Relaxed structures: La6SnP2Se3

In La6SnP2Se3, one Se atom in 9 (site 1 of 2) was replaced by S, Cl or Te. All runs used one cell of 36 atoms, in which the atoms and the lattice relaxed.

La6SnP2Se3 (P-1), relaxed in r2SCAN:
{"group": "P-1", "cell": {"a": 4.372, "b": 8.764, "c": 9.787, "alpha": 102.98, "beta": 102.87, "gamma": 90.03}, "sites": [["La", "2i", 0.1692, 0.0969, 0.3383], ["La", "2i", 0.171, 0.5742, 0.3418], ["La", "2i", 0.4954, 0.7419, 0.9909], ["P", "2i", 0.3311, 0.663, 0.6621], ["Se", "1c", 0, 0.5, 0], ["Se", "2i", 0.334, 0.1685, 0.6685], ["Sn", "1a", 0, 0, 0]]}

La6SnP2Se3 (P-1), relaxed in PBEsol:
{"group": "P-1", "cell": {"a": 4.3, "b": 8.634, "c": 9.628, "alpha": 102.74, "beta": 102.87, "gamma": 90.02}, "sites": [["La", "2i", 0.1704, 0.5753, 0.3407], ["La", "2i", 0.1706, 0.0969, 0.341], ["La", "2i", 0.4952, 0.7388, 0.9905], ["P", "2i", 0.3313, 0.6636, 0.6623], ["Se", "1c", 0, 0.5, 0], ["Se", "2i", 0.335, 0.168, 0.6705], ["Sn", "1a", 0, 0, 0]]}

S substituting for Se (site 1 of 2) in La6SnP2Se3 (P-1), 1 in 9, relaxed in r2SCAN:
{"group": "P-1", "cell": {"a": 9.769, "b": 11.55, "c": 11.558, "alpha": 111.01, "beta": 94.83, "gamma": 114.91}, "sites": [["La", "2i", 0.0967, 0.0347, 0.6967], ["La", "2i", 0.097, 0.7014, 0.3632], ["La", "2i", 0.0974, 0.3681, 0.0296], ["La", "2i", 0.2583, 0.4241, 0.4143], ["La", "2i", 0.2601, 0.7607, 0.7519], ["La", "2i", 0.2626, 0.0892, 0.0803], ["La", "2i", 0.4256, 0.4708, 0.8128], ["La", "2i", 0.4259, 0.1378, 0.4797], ["La", "2i", 0.4264, 0.8071, 0.1441], ["P", "2i", 0.3369, 0.948, 0.6106], ["P", "2i", 0.3373, 0.6156, 0.2759], ["P", "2i", 0.3374, 0.2809, 0.9435], ["S", "1d", 0.5, 0, 0], ["Se", "2i", 0.1683, 0.5575, 0.8886], ["Se", "2i", 0.1685, 0.2239, 0.5551], ["Se", "2i", 0.1687, 0.8906, 0.2218], ["Se", "2i", 0.4993, 0.6668, 0.6668], ["Sn", "1g", 0, 0.5, 0.5], ["Sn", "2i", 0.0019, 0.1659, 0.1656]]}

S substituting for Se (site 1 of 2) in La6SnP2Se3 (P-1), 1 in 9, relaxed in PBEsol:
{"group": "P-1", "cell": {"a": 9.625, "b": 11.359, "c": 11.366, "alpha": 111.05, "beta": 94.97, "gamma": 114.68}, "sites": [["La", "2i", 0.0969, 0.0362, 0.6953], ["La", "2i", 0.0972, 0.7029, 0.3619], ["La", "2i", 0.0975, 0.3696, 0.0282], ["La", "2i", 0.2616, 0.4254, 0.415], ["La", "2i", 0.2634, 0.7623, 0.7532], ["La", "2i", 0.2666, 0.0905, 0.0812], ["La", "2i", 0.4244, 0.4709, 0.8119], ["La", "2i", 0.4248, 0.1379, 0.4788], ["La", "2i", 0.4253, 0.8074, 0.143], ["P", "2i", 0.3364, 0.9477, 0.6106], ["P", "2i", 0.3369, 0.2807, 0.9435], ["P", "2i", 0.337, 0.6155, 0.2757], ["S", "1d", 0.5, 0, 0], ["Se", "2i", 0.1676, 0.5582, 0.8873], ["Se", "2i", 0.168, 0.2247, 0.5538], ["Se", "2i", 0.1681, 0.8914, 0.2207], ["Se", "2i", 0.4989, 0.6667, 0.6667], ["Sn", "1g", 0, 0.5, 0.5], ["Sn", "2i", 0.0022, 0.1654, 0.1652]]}

Cl substituting for Se (site 1 of 2) in La6SnP2Se3 (P-1), 1 in 9, relaxed in r2SCAN:
{"group": "P-1", "cell": {"a": 9.77, "b": 11.552, "c": 11.577, "alpha": 64.61, "beta": 85.26, "gamma": 65.09}, "sites": [["Cl", "1e", 0.5, 0.5, 0], ["La", "2i", 0.046, 0.0286, 0.813], ["La", "2i", 0.0623, 0.5349, 0.3037], ["La", "2i", 0.1638, 0.5924, 0.9179], ["La", "2i", 0.1658, 0.0757, 0.4146], ["La", "2i", 0.2715, 0.132, 0.0293], ["La", "2i", 0.2882, 0.6374, 0.5211], ["La", "2i", 0.3757, 0.6992, 0.1494], ["La", "2i", 0.3951, 0.2018, 0.6368], ["La", "2i", 0.4991, 0.7445, 0.7451], ["P", "2i", 0.0566, 0.7805, 0.0565], ["P", "2i", 0.2776, 0.8859, 0.2768], ["P", "2i", 0.3891, 0.448, 0.3891], ["Se", "2i", 0.0557, 0.2761, 0.555], ["Se", "2i", 0.1669, 0.8329, 0.6673], ["Se", "2i", 0.2789, 0.3909, 0.7792], ["Se", "2i", 0.3895, 0.9407, 0.8891], ["Sn", "1f", 0.5, 0, 0.5], ["Sn", "2i", 0.1677, 0.334, 0.166]]}

Cl substituting for Se (site 1 of 2) in La6SnP2Se3 (P-1), 1 in 9, relaxed in PBEsol:
{"group": "P-1", "cell": {"a": 9.615, "b": 11.379, "c": 11.384, "alpha": 110.93, "beta": 94.98, "gamma": 114.86}, "sites": [["Cl", "1d", 0.5, 0, 0], ["La", "2i", 0.0964, 0.3691, 0.0279], ["La", "2i", 0.0966, 0.7029, 0.3619], ["La", "2i", 0.0968, 0.0362, 0.695], ["La", "2i", 0.2602, 0.7579, 0.7474], ["La", "2i", 0.261, 0.4252, 0.4151], ["La", "2i", 0.261, 0.0931, 0.0826], ["La", "2i", 0.4241, 0.8019, 0.1475], ["La", "2i", 0.4242, 0.4713, 0.8119], ["La", "2i", 0.4246, 0.1377, 0.4782], ["P", "2i", 0.3361, 0.6141, 0.2765], ["P", "2i", 0.3366, 0.9478, 0.6109], ["P", "2i", 0.3368, 0.2803, 0.9435], ["Se", "2i", 0.1679, 0.2247, 0.5538], ["Se", "2i", 0.1688, 0.5596, 0.8878], ["Se", "2i", 0.1691, 0.8916, 0.22], ["Se", "2i", 0.4999, 0.6667, 0.6667], ["Sn", "1g", 0, 0.5, 0.5], ["Sn", "2i", 0.001, 0.8344, 0.8344]]}

Te substituting for Se (site 1 of 2) in La6SnP2Se3 (P-1), 1 in 9, relaxed in r2SCAN:
{"group": "P-1", "cell": {"a": 9.833, "b": 11.607, "c": 11.628, "alpha": 64.73, "beta": 85.34, "gamma": 65.01}, "sites": [["La", "2i", 0.0456, 0.0283, 0.8131], ["La", "2i", 0.0628, 0.535, 0.3036], ["La", "2i", 0.1576, 0.5932, 0.9163], ["La", "2i", 0.1659, 0.0768, 0.4153], ["La", "2i", 0.2718, 0.1321, 0.03], ["La", "2i", 0.288, 0.6377, 0.5209], ["La", "2i", 0.3753, 0.7002, 0.1498], ["La", "2i", 0.3955, 0.2014, 0.6369], ["La", "2i", 0.4964, 0.7486, 0.7415], ["P", "2i", 0.0541, 0.7821, 0.0569], ["P", "2i", 0.2764, 0.8874, 0.2783], ["P", "2i", 0.389, 0.448, 0.3912], ["Se", "2i", 0.0552, 0.2764, 0.5556], ["Se", "2i", 0.1648, 0.834, 0.6661], ["Se", "2i", 0.2775, 0.3903, 0.7775], ["Se", "2i", 0.3878, 0.9438, 0.8886], ["Sn", "1f", 0.5, 0, 0.5], ["Sn", "2i", 0.1716, 0.3323, 0.1682], ["Te", "1e", 0.5, 0.5, 0]]}

Te substituting for Se (site 1 of 2) in La6SnP2Se3 (P-1), 1 in 9, relaxed in PBEsol:
{"group": "P-1", "cell": {"a": 9.68, "b": 11.431, "c": 11.439, "alpha": 110.95, "beta": 94.82, "gamma": 114.93}, "sites": [["La", "2i", 0.0959, 0.3692, 0.0287], ["La", "2i", 0.0966, 0.7026, 0.3616], ["La", "2i", 0.0974, 0.0361, 0.695], ["La", "2i", 0.253, 0.0943, 0.0845], ["La", "2i", 0.2581, 0.7522, 0.7419], ["La", "2i", 0.2602, 0.4243, 0.4165], ["La", "2i", 0.4235, 0.7998, 0.1491], ["La", "2i", 0.4245, 0.1379, 0.4783], ["La", "2i", 0.4252, 0.4719, 0.8122], ["P", "2i", 0.3355, 0.6121, 0.2784], ["P", "2i", 0.3357, 0.2817, 0.9431], ["P", "2i", 0.3365, 0.9477, 0.6089], ["Se", "2i", 0.1676, 0.8912, 0.2212], ["Se", "2i", 0.1679, 0.2243, 0.5547], ["Se", "2i", 0.1684, 0.5573, 0.8876], ["Se", "2i", 0.4985, 0.3338, 0.3338], ["Sn", "1g", 0, 0.5, 0.5], ["Sn", "2i", 0.0043, 0.8318, 0.8314], ["Te", "1d", 0.5, 0, 0]]}
